In2AlGaSe4 (Pm)

In2AlGaSe4 was built from InGaSe2 (Pmn21; itself made from InS by substitution) by replacing 50% of the Ga by Al in an ordered pattern.

PBEsol: plane-wave DFT (GPAW), gave the structure
HSE03: hybrid DFT (VASP), at the PBEsol geometry
r2SCAN: meta-GGA DFT (VASP), at the PBEsol geometry
AM05: plane-wave DFT (VASP), relaxed for itself

Computing times, on virtual CPUs of a shared Intel Xeon server
Method | k-points | One run
PBEsol (GPAW) | 6×6×2 | 98 s on 2 CPUs
AM05 (VASP) | 6×6×2 | not given
r2SCAN (VASP) | 6×6×2 | not given
HSE03 (VASP) | 4×3×1 | not given
One run is the wall time to compute the 8-atom cell from scratch, at fixed geometry with those k-points, plus any analysis of its bands, orbitals and charges, which differs between methods.

Property | PBEsol | HSE03 | r2SCAN | AM05
Band gap (eV) | 0.71 | 1.27 | 1.08 | 1.07
Formation energy (eV/atom) | −0.503 | n/a | n/a | −0.482
Volume per atom (Å³) | 23.71 | n/a | n/a | 24.69
Bulk modulus (GPa) | 34 | n/a | n/a | n/a
Harmonic-mean electron mass (m_e) | n/a | n/a | 0.266 | 0.244
Harmonic-mean hole mass (m_e) | 0.30 | n/a | 0.34 | 0.44

In PBEsol the gap is indirect; the valence edge is mainly Se p; the conduction edge is mainly Se p, In s and Ga s. The machine-learned potential SevenNet-l3i5 has no result, as it relaxes the crystal to another structure.

At 0 K, PBEsol finds no imaginary vibration at the zone centre.

data_In2AlGaSe4
_symmetry_space_group_name_H-M 'Pm'
_symmetry_Int_Tables_number 6
_cell_length_a 4.501
_cell_length_b 3.959
_cell_length_c 10.643
_cell_angle_alpha 90
_cell_angle_beta 90.09
_cell_angle_gamma 90
loop_
_atom_site_label
_atom_site_fract_x
_atom_site_fract_y
_atom_site_fract_z
Al1 0.1127 0.5 0.6238
Ga1 0.8857 0 0.121
Se1 0.2634 0.5 0.8433
Se2 0.2254 0.5 0.1439
Se3 0.7813 0 0.6444
Se4 0.7354 0 0.3424
In1 0.3425 0.5 0.3898
In2 0.6537 0 0.8915